Relaxed structures: WMoTe4

In a sheet of WMoTe4, every W atom was replaced by Nb, Sn or Re. Each began in the structure of WMoTe4, and the atoms and the in-plane lattice relaxed within its symmetry.

A sheet of NbMoTe4, relaxed in PBE (VASP):
6
Lattice="6.2195 0 0 0 3.5997 0 0 0 16.6389" pbc="T T F"
Te 4.123 0 6.408
Te 1.056 1.8 6.538
Mo 2.162 0 8.319
Nb 5.091 1.8 8.319
Te 1.056 1.8 10.101
Te 4.123 0 10.231

A sheet of ReMoTe4, unstable to distortion according to a learned potential, relaxed in LDA (GPAW):
6
Lattice="6.1201 0 0 0 3.3216 0 0 0 16.6058" pbc="T T F"
Te 1.029 1.661 6.305
Te 4.036 0 6.719
Mo 1.741 0 8.303
Re 5.458 1.661 8.303
Te 4.036 0 9.887
Te 1.029 1.661 10.301
